Relaxed structures: ScN

One point defect at a time was put into ScN: Sc vacancy; Li interstitial. The perfect cell has 32 atoms. Its lattice was held, and the atoms relaxed.

A neutral Sc vacancy in ScN (F-43m), 32-atom cell, spin-polarized, relaxed in PBE (VASP):
{"group": "I-43m", "cell": {"a": 9.79}, "sites": [["N", "8c", 0.1457, 0.1457, 0.8543], ["N", "24g", 0.1224, 0.3753, 0.6247], ["Sc", "6b", 0, 0, 0.5], ["Sc", "24g", 0.0034, 0.2528, 0.2528]]}

A neutral Li interstitial in ScN (F-43m), 32-atom cell, spin-polarized, relaxed in PBE (VASP):
{"group": "I-43m", "cell": {"a": 9.79}, "sites": [["Li", "2a", 0, 0, 0], ["N", "8c", 0.1184, 0.1184, 0.1184], ["N", "24g", 0.1234, 0.3727, 0.3727], ["Sc", "8c", 0.2477, 0.2477, 0.2477], ["Sc", "12d", 0, 0.25, 0.5], ["Sc", "12e", 0, 0, 0.2599]]}
